Relaxed structures: C7H13ClN2O5

Shear strain was applied to C7H13ClN2O5 between [001] and [010]. The strain is the decrease of the right angle between them, in hundredths of a radian. Only the atoms relaxed in the strained cells.

C7H13ClN2O5 (P21/c), relaxed in rVV10 (our DFT code):
{"group": "P2_1/c", "cell": {"a": 6.463, "b": 19.448, "c": 9.871, "beta": 125.75}, "sites": [["C", "4e", 0.0177, 0.5957, 0.4939], ["C", "4e", 0.1824, 0.5503, 0.7624], ["C", "4e", 0.1963, 0.657, 0.5683], ["C", "4e", 0.2869, 0.2311, 0.7546], ["C", "4e", 0.3701, 0.6094, 0.8485], ["C", "4e", 0.397, 0.0875, 0.7801], ["C", "4e", 0.4031, 0.2029, 0.6768], ["Cl", "4e", 0.255, 0.6199, 0.182], ["H", "4e", 0.0983, 0.5537, 0.4631], ["H", "4e", 0.1105, 0.6993, 0.5932], ["H", "4e", 0.1232, 0.5342, 0.8413], ["H", "4e", 0.162, 0.112, 0.1213], ["H", "4e", 0.2274, 0.0766, 0.6544], ["H", "4e", 0.2482, 0.6745, 0.4863], ["H", "4e", 0.2507, 0.1898, 0.5468], ["H", "4e", 0.2711, 0.5057, 0.7465], ["H", "4e", 0.285, 0.6519, 0.8734], ["H", "4e", 0.3471, 0.1096, 0.8593], ["H", "4e", 0.4531, 0.0932, 0.5341], ["H", "4e", 0.4722, 0.7417, 0.8219], ["H", "4e", 0.4955, 0.5401, 0.6641], ["N", "4e", 0.1823, 0.246, 0.3079], ["N", "4e", 0.4426, 0.6384, 0.7373], ["O", "4e", 0.0252, 0.5907, 0.1586], ["O", "4e", 0.0441, 0.071, 0.896], ["O", "4e", 0.18, 0.6756, 0.0591], ["O", "4e", 0.3899, 0.5657, 0.1572], ["O", "4e", 0.4269, 0.6485, 0.3523]]}

C7H13ClN2O5 (P21/c), +2.4% shear strain between [001] and [010], relaxed in rVV10 (our DFT code):
{"group": "P-1", "cell": {"a": 6.462, "b": 8.041, "c": 19.455, "alpha": 91.04, "beta": 90.8, "gamma": 94.97}, "sites": [["C", "2i", 0.023, 0.6509, 0.8899], ["C", "2i", 0.0237, 0.0057, 0.9046], ["C", "2i", 0.0387, 0.7485, 0.2676], ["C", "2i", 0.0785, 0.2618, 0.0511], ["C", "2i", 0.1225, 0.7263, 0.4113], ["C", "2i", 0.1262, 0.9301, 0.8432], ["C", "2i", 0.2336, 0.8261, 0.2966], ["C", "2i", 0.2727, 0.6746, 0.7972], ["C", "2i", 0.3772, 0.5723, 0.343], ["C", "2i", 0.3834, 0.7819, 0.9134], ["C", "2i", 0.4136, 0.2302, 0.5488], ["C", "2i", 0.4653, 0.7529, 0.7697], ["C", "2i", 0.4814, 0.5, 0.4048], ["C", "2i", 0.4848, 0.8539, 0.3917], ["Cl", "2i", 0.069, 0.8132, 0.621], ["Cl", "2i", 0.4269, 0.6827, 0.1193], ["H", "2i", 0.0052, 0.3559, 0.6112], ["H", "2i", 0.0142, 0.9031, 0.8007], ["H", "2i", 0.0268, 0.7555, 0.9939], ["H", "2i", 0.0414, 0.8796, 0.1115], ["H", "2i", 0.0762, 0.8522, 0.4212], ["H", "2i", 0.0834, 0.5343, 0.9061], ["H", "2i", 0.0877, 0.3759, 0.1529], ["H", "2i", 0.1361, 0.0377, 0.9469], ["H", "2i", 0.1484, 0.6739, 0.7581], ["H", "2i", 0.1743, 0.6748, 0.4594], ["H", "2i", 0.2127, 0.9568, 0.3099], ["H", "2i", 0.2161, 0.3407, 0.0356], ["H", "2i", 0.2432, 0.4898, 0.3246], ["H", "2i", 0.2592, 0.0118, 0.826], ["H", "2i", 0.275, 0.1509, 0.5321], ["H", "2i", 0.2967, 0.5452, 0.81], ["H", "2i", 0.3314, 0.8363, 0.9612], ["H", "2i", 0.3569, 0.8229, 0.2585], ["H", "2i", 0.37, 0.471, 0.4462], ["H", "2i", 0.4054, 0.1221, 0.6502], ["H", "2i", 0.4253, 0.9717, 0.4079], ["H", "2i", 0.4304, 0.6569, 0.9232], ["H", "2i", 0.4547, 0.616, 0.6112], ["H", "2i", 0.4828, 0.7554, 0.4956], ["H", "2i", 0.4881, 0.5956, 0.3014], ["H", "2i", 0.4895, 0.137, 0.1077], ["N", "2i", 0.1199, 0.305, 0.7558], ["N", "2i", 0.2053, 0.7622, 0.8617], ["N", "2i", 0.3007, 0.7423, 0.3615], ["N", "2i", 0.3779, 0.1943, 0.2531], ["O", "2i", 0.0685, 0.6437, 0.6493], ["O", "2i", 0.119, 0.9379, 0.677], ["O", "2i", 0.1372, 0.1627, 0.409], ["O", "2i", 0.1473, 0.1041, 0.0714], ["O", "2i", 0.228, 0.8344, 0.5674], ["O", "2i", 0.2628, 0.6561, 0.0658], ["O", "2i", 0.3461, 0.3892, 0.5696], ["O", "2i", 0.369, 0.3405, 0.9107], ["O", "2i", 0.383, 0.5613, 0.1748], ["O", "2i", 0.4285, 0.8537, 0.1488]]}

C7H13ClN2O5 (P21/c), +2.4% shear strain between [001] and [010], relaxed in HSE06+D3(BJ) (our DFT code):
{"group": "P-1", "cell": {"a": 6.512, "b": 8.107, "c": 19.538, "alpha": 91.04, "beta": 90.8, "gamma": 95.09}, "sites": [["C", "2i", 0.024, 0.998, 0.9043], ["C", "2i", 0.0276, 0.6522, 0.8893], ["C", "2i", 0.0422, 0.7462, 0.2692], ["C", "2i", 0.0732, 0.2622, 0.0526], ["C", "2i", 0.1265, 0.728, 0.4105], ["C", "2i", 0.1287, 0.9245, 0.8441], ["C", "2i", 0.2335, 0.8248, 0.2983], ["C", "2i", 0.2724, 0.6765, 0.7987], ["C", "2i", 0.3748, 0.5777, 0.3437], ["C", "2i", 0.3799, 0.78, 0.9124], ["C", "2i", 0.4188, 0.2305, 0.5506], ["C", "2i", 0.4616, 0.755, 0.7712], ["C", "2i", 0.4796, 0.8524, 0.391], ["C", "2i", 0.4806, 0.5073, 0.4043], ["Cl", "2i", 0.0688, 0.8141, 0.6211], ["Cl", "2i", 0.4276, 0.6822, 0.1201], ["H", "2i", 0.0004, 0.6467, 0.3885], ["H", "2i", 0.0201, 0.8994, 0.8016], ["H", "2i", 0.0302, 0.7551, 0.992], ["H", "2i", 0.0395, 0.8892, 0.1121], ["H", "2i", 0.0802, 0.8516, 0.4203], ["H", "2i", 0.0817, 0.3745, 0.153], ["H", "2i", 0.0864, 0.5373, 0.9054], ["H", "2i", 0.1337, 0.0314, 0.9463], ["H", "2i", 0.1503, 0.6747, 0.7599], ["H", "2i", 0.1776, 0.6778, 0.4582], ["H", "2i", 0.2074, 0.3418, 0.0374], ["H", "2i", 0.2105, 0.9532, 0.3112], ["H", "2i", 0.2427, 0.4954, 0.3262], ["H", "2i", 0.2597, 0.0065, 0.8279], ["H", "2i", 0.2835, 0.1507, 0.5339], ["H", "2i", 0.2981, 0.5493, 0.811], ["H", "2i", 0.3291, 0.8332, 0.9598], ["H", "2i", 0.3545, 0.8229, 0.2604], ["H", "2i", 0.3716, 0.4769, 0.4453], ["H", "2i", 0.4118, 0.1234, 0.6502], ["H", "2i", 0.422, 0.9686, 0.4072], ["H", "2i", 0.4267, 0.6572, 0.9223], ["H", "2i", 0.4573, 0.6068, 0.6123], ["H", "2i", 0.4791, 0.7549, 0.4933], ["H", "2i", 0.4822, 0.5994, 0.3019], ["H", "2i", 0.4944, 0.14, 0.1083], ["N", "2i", 0.1114, 0.3096, 0.7541], ["N", "2i", 0.2056, 0.7609, 0.8619], ["N", "2i", 0.3001, 0.7432, 0.3615], ["N", "2i", 0.3866, 0.19, 0.2515], ["O", "2i", 0.0652, 0.6509, 0.6491], ["O", "2i", 0.1174, 0.9353, 0.6752], ["O", "2i", 0.1292, 0.1615, 0.4085], ["O", "2i", 0.1413, 0.11, 0.0728], ["O", "2i", 0.2239, 0.8329, 0.5696], ["O", "2i", 0.2682, 0.6589, 0.0684], ["O", "2i", 0.3525, 0.3841, 0.5712], ["O", "2i", 0.3765, 0.342, 0.9095], ["O", "2i", 0.3851, 0.5641, 0.1735], ["O", "2i", 0.4311, 0.847, 0.149]]}

C7H13ClN2O5 (P21/c), +2.4% shear strain between [001] and [010], relaxed in LDA (CP2K):
{"group": "P-1", "cell": {"a": 6.246, "b": 7.819, "c": 19.148, "alpha": 91.05, "beta": 90.81, "gamma": 94.4}, "sites": [["C", "2i", 0.0184, 0.6486, 0.8894], ["C", "2i", 0.0197, 0.0065, 0.9069], ["C", "2i", 0.0336, 0.7505, 0.2694], ["C", "2i", 0.0827, 0.2642, 0.0503], ["C", "2i", 0.1227, 0.7315, 0.4118], ["C", "2i", 0.1228, 0.9301, 0.8447], ["C", "2i", 0.2335, 0.8273, 0.2973], ["C", "2i", 0.2734, 0.6743, 0.7974], ["C", "2i", 0.3815, 0.5726, 0.3448], ["C", "2i", 0.3829, 0.7765, 0.9135], ["C", "2i", 0.4099, 0.2277, 0.5474], ["C", "2i", 0.4717, 0.7511, 0.7711], ["C", "2i", 0.4856, 0.4997, 0.4075], ["C", "2i", 0.4884, 0.8566, 0.392], ["Cl", "2i", 0.0671, 0.8105, 0.6238], ["Cl", "2i", 0.4275, 0.6855, 0.1225], ["H", "2i", 0.0058, 0.9049, 0.8015], ["H", "2i", 0.0111, 0.3536, 0.6099], ["H", "2i", 0.0283, 0.7507, 0.9952], ["H", "2i", 0.0472, 0.8734, 0.1085], ["H", "2i", 0.0737, 0.8618, 0.4212], ["H", "2i", 0.0806, 0.5265, 0.9048], ["H", "2i", 0.0983, 0.3776, 0.1538], ["H", "2i", 0.1373, 0.038, 0.9497], ["H", "2i", 0.1466, 0.6755, 0.7565], ["H", "2i", 0.1762, 0.6805, 0.4614], ["H", "2i", 0.2133, 0.9641, 0.3094], ["H", "2i", 0.2235, 0.3461, 0.0337], ["H", "2i", 0.2431, 0.4876, 0.3259], ["H", "2i", 0.2602, 0.0145, 0.8271], ["H", "2i", 0.2682, 0.1454, 0.5293], ["H", "2i", 0.2964, 0.5386, 0.809], ["H", "2i", 0.3287, 0.8315, 0.9626], ["H", "2i", 0.3595, 0.8222, 0.2574], ["H", "2i", 0.369, 0.4707, 0.4493], ["H", "2i", 0.3954, 0.1198, 0.6502], ["H", "2i", 0.427, 0.9799, 0.4075], ["H", "2i", 0.4313, 0.6469, 0.9233], ["H", "2i", 0.4487, 0.6218, 0.608], ["H", "2i", 0.4803, 0.7599, 0.4973], ["H", "2i", 0.483, 0.1404, 0.1068], ["H", "2i", 0.4975, 0.5942, 0.3024], ["N", "2i", 0.1312, 0.3039, 0.7535], ["N", "2i", 0.203, 0.7599, 0.862], ["N", "2i", 0.303, 0.7445, 0.3621], ["N", "2i", 0.3651, 0.1956, 0.251], ["O", "2i", 0.0688, 0.6384, 0.6525], ["O", "2i", 0.1225, 0.9373, 0.6796], ["O", "2i", 0.1456, 0.1635, 0.4046], ["O", "2i", 0.1537, 0.1035, 0.069], ["O", "2i", 0.2256, 0.8301, 0.5687], ["O", "2i", 0.2632, 0.6615, 0.0676], ["O", "2i", 0.3397, 0.3894, 0.5666], ["O", "2i", 0.3625, 0.3412, 0.9064], ["O", "2i", 0.3788, 0.562, 0.1777], ["O", "2i", 0.4273, 0.8591, 0.1523]]}

C7H13ClN2O5 (P21/c), +3.6% shear strain between [001] and [010], relaxed in HSE06+D3(BJ) (our DFT code):
{"group": "P-1", "cell": {"a": 6.512, "b": 8.108, "c": 19.539, "alpha": 91.56, "beta": 91.2, "gamma": 95.09}, "sites": [["C", "2i", 0.0259, 0.9993, 0.9044], ["C", "2i", 0.0295, 0.6533, 0.8886], ["C", "2i", 0.0438, 0.7462, 0.2684], ["C", "2i", 0.0713, 0.2605, 0.0533], ["C", "2i", 0.1273, 0.7297, 0.4099], ["C", "2i", 0.1304, 0.9253, 0.8443], ["C", "2i", 0.2349, 0.8252, 0.2981], ["C", "2i", 0.2745, 0.6769, 0.7987], ["C", "2i", 0.3751, 0.5782, 0.3434], ["C", "2i", 0.382, 0.7816, 0.9128], ["C", "2i", 0.4178, 0.2294, 0.5499], ["C", "2i", 0.4632, 0.7556, 0.7716], ["C", "2i", 0.4807, 0.8532, 0.3917], ["C", "2i", 0.4808, 0.5081, 0.4041], ["Cl", "2i", 0.0681, 0.8142, 0.6216], ["Cl", "2i", 0.4257, 0.6807, 0.1197], ["H", "2i", 0.0012, 0.6478, 0.3874], ["H", "2i", 0.0215, 0.8995, 0.8014], ["H", "2i", 0.0323, 0.7572, 0.9915], ["H", "2i", 0.0376, 0.8881, 0.1119], ["H", "2i", 0.0798, 0.3739, 0.154], ["H", "2i", 0.0808, 0.8534, 0.4196], ["H", "2i", 0.0884, 0.5385, 0.9046], ["H", "2i", 0.1359, 0.0329, 0.9466], ["H", "2i", 0.1523, 0.6747, 0.7595], ["H", "2i", 0.1782, 0.6803, 0.4576], ["H", "2i", 0.2053, 0.3402, 0.0385], ["H", "2i", 0.2123, 0.9538, 0.3113], ["H", "2i", 0.2427, 0.4959, 0.3255], ["H", "2i", 0.2613, 0.0072, 0.8285], ["H", "2i", 0.2823, 0.1497, 0.5328], ["H", "2i", 0.3005, 0.5499, 0.8108], ["H", "2i", 0.3309, 0.8351, 0.9602], ["H", "2i", 0.3559, 0.823, 0.2605], ["H", "2i", 0.3719, 0.4783, 0.4449], ["H", "2i", 0.4108, 0.1231, 0.6494], ["H", "2i", 0.4235, 0.9697, 0.408], ["H", "2i", 0.4291, 0.6589, 0.9224], ["H", "2i", 0.4575, 0.6063, 0.6125], ["H", "2i", 0.4803, 0.7565, 0.4937], ["H", "2i", 0.4825, 0.5993, 0.3019], ["H", "2i", 0.4924, 0.1383, 0.1073], ["N", "2i", 0.11, 0.3099, 0.7553], ["N", "2i", 0.2076, 0.7619, 0.8618], ["N", "2i", 0.301, 0.744, 0.3614], ["N", "2i", 0.3851, 0.1899, 0.2509], ["O", "2i", 0.0647, 0.6512, 0.6492], ["O", "2i", 0.1183, 0.936, 0.6759], ["O", "2i", 0.1306, 0.1616, 0.4078], ["O", "2i", 0.1393, 0.1085, 0.0733], ["O", "2i", 0.2219, 0.832, 0.5701], ["O", "2i", 0.2649, 0.6564, 0.0681], ["O", "2i", 0.3519, 0.3833, 0.5708], ["O", "2i", 0.379, 0.3433, 0.9101], ["O", "2i", 0.3853, 0.5631, 0.1729], ["O", "2i", 0.4295, 0.8458, 0.149]]}
